Relaxed structures: PdNi2AsTe

In PdNi2AsTe, every Ni atom was replaced by V, Co or Pt. Each began in the structure of PdNi2AsTe, and the atoms and the lattice relaxed within its symmetry.

PdNi2AsTe (P21/m), relaxed in PBEsol (VASP):
{"group": "P2_1/m", "cell": {"a": 5.922, "b": 3.692, "c": 7.411, "beta": 91.98}, "sites": [["As", "2e", 0.2355, 0.25, 0.6421], ["Ni", "2e", 0.0087, 0.75, 0.1234], ["Ni", "2e", 0.013, 0.25, 0.3724], ["Pd", "2e", 0.3548, 0.75, 0.4032], ["Te", "2e", 0.2994, 0.25, 0.1186]]}

PdNi2AsTe (P21/m), relaxed in SG4 (VASP):
{"group": "P2_1/m", "cell": {"a": 5.918, "b": 3.679, "c": 7.378, "beta": 92.1}, "sites": [["As", "2e", 0.2364, 0.25, 0.6436], ["Ni", "2e", 0.0098, 0.75, 0.1225], ["Ni", "2e", 0.013, 0.25, 0.3719], ["Pd", "2e", 0.3545, 0.75, 0.4032], ["Te", "2e", 0.3029, 0.25, 0.1179]]}

PdV2AsTe (P21/m), relaxed in PBEsol (VASP):
{"group": "P2_1/m", "cell": {"a": 6.264, "b": 3.751, "c": 7.468, "beta": 92.23}, "sites": [["As", "2e", 0.2554, 0.25, 0.6428], ["Pd", "2e", 0.3461, 0.75, 0.4052], ["Te", "2e", 0.3138, 0.25, 0.1183], ["V", "2e", 0.0028, 0.75, 0.1235], ["V", "2e", 0.008, 0.25, 0.3717]]}

PdV2AsTe (P21/m), relaxed in SG4 (VASP):
{"group": "P2_1/m", "cell": {"a": 6.247, "b": 3.762, "c": 7.413, "beta": 92.52}, "sites": [["As", "2e", 0.2554, 0.25, 0.6441], ["Pd", "2e", 0.3467, 0.75, 0.4054], ["Te", "2e", 0.3176, 0.25, 0.1189], ["V", "2e", 0.0044, 0.75, 0.1219], ["V", "2e", 0.0074, 0.25, 0.3701]]}

PdCo2AsTe (P21/m), relaxed in PBEsol (VASP):
{"group": "P2_1/m", "cell": {"a": 5.881, "b": 3.719, "c": 7.317, "beta": 91.57}, "sites": [["As", "2e", 0.2287, 0.25, 0.6399], ["Co", "2e", 0.0085, 0.25, 0.374], ["Co", "2e", 0.0129, 0.75, 0.1255], ["Pd", "2e", 0.3574, 0.75, 0.4005], ["Te", "2e", 0.2861, 0.25, 0.1155]]}

PdCo2AsTe (P21/m), relaxed in SG4 (VASP):
{"group": "P2_1/m", "cell": {"a": 5.867, "b": 3.711, "c": 7.293, "beta": 91.66}, "sites": [["As", "2e", 0.2292, 0.25, 0.6411], ["Co", "2e", 0.0088, 0.25, 0.3735], ["Co", "2e", 0.0138, 0.75, 0.1247], ["Pd", "2e", 0.3569, 0.75, 0.4008], ["Te", "2e", 0.289, 0.25, 0.1151]]}

PdPt2AsTe (P21/m), relaxed in PBEsol (VASP):
{"group": "P2_1/m", "cell": {"a": 6.357, "b": 3.763, "c": 7.852, "beta": 90.06}, "sites": [["As", "2e", 0.2497, 0.25, 0.6308], ["Pd", "2e", 0.3734, 0.75, 0.3995], ["Pt", "2e", 0.033, 0.25, 0.3662], ["Pt", "2e", 0.0445, 0.25, 0.8862], ["Te", "2e", 0.3311, 0.25, 0.1289]]}

PdPt2AsTe (P21/m), relaxed in SG4 (VASP):
{"group": "P2_1/m", "cell": {"a": 6.315, "b": 3.753, "c": 7.857, "beta": 90.16}, "sites": [["As", "2e", 0.2504, 0.25, 0.6317], ["Pd", "2e", 0.3716, 0.75, 0.4005], ["Pt", "2e", 0.0313, 0.25, 0.3664], ["Pt", "2e", 0.0411, 0.25, 0.8857], ["Te", "2e", 0.332, 0.25, 0.1281]]}

PdPt2AsTe (P21/m), held on the lattice of PdNi2AsTe, relaxed in r2SCAN (VASP):
{"group": "P2_1/m", "cell": {"a": 5.915, "b": 3.777, "c": 7.545, "beta": 92.92}, "sites": [["As", "2e", 0.2491, 0.25, 0.6668], ["Pd", "2e", 0.3694, 0.75, 0.4135], ["Pt", "2e", 0.0093, 0.25, 0.3684], ["Pt", "2e", 0.0587, 0.75, 0.113], ["Te", "2e", 0.3615, 0.25, 0.1302]]}

PdPt2AsTe (P21/m), held on the lattice of PdNi2AsTe, relaxed in PBEsol (VASP):
{"group": "P2_1/m", "cell": {"a": 5.922, "b": 3.692, "c": 7.412, "beta": 91.98}, "sites": [["As", "2e", 0.2541, 0.25, 0.6784], ["Pd", "2e", 0.3654, 0.75, 0.4192], ["Pt", "2e", 0.0107, 0.25, 0.3677], ["Pt", "2e", 0.0703, 0.75, 0.1102], ["Te", "2e", 0.3755, 0.25, 0.1327]]}

PdPt2AsTe (P21/m), held on the lattice of PdNi2AsTe, relaxed in SG4 (VASP):
{"group": "P2_1/m", "cell": {"a": 5.918, "b": 3.678, "c": 7.377, "beta": 92.09}, "sites": [["As", "2e", 0.2557, 0.25, 0.6819], ["Pd", "2e", 0.3646, 0.75, 0.4203], ["Pt", "2e", 0.01, 0.25, 0.3675], ["Pt", "2e", 0.0724, 0.75, 0.11], ["Te", "2e", 0.3783, 0.25, 0.1326]]}
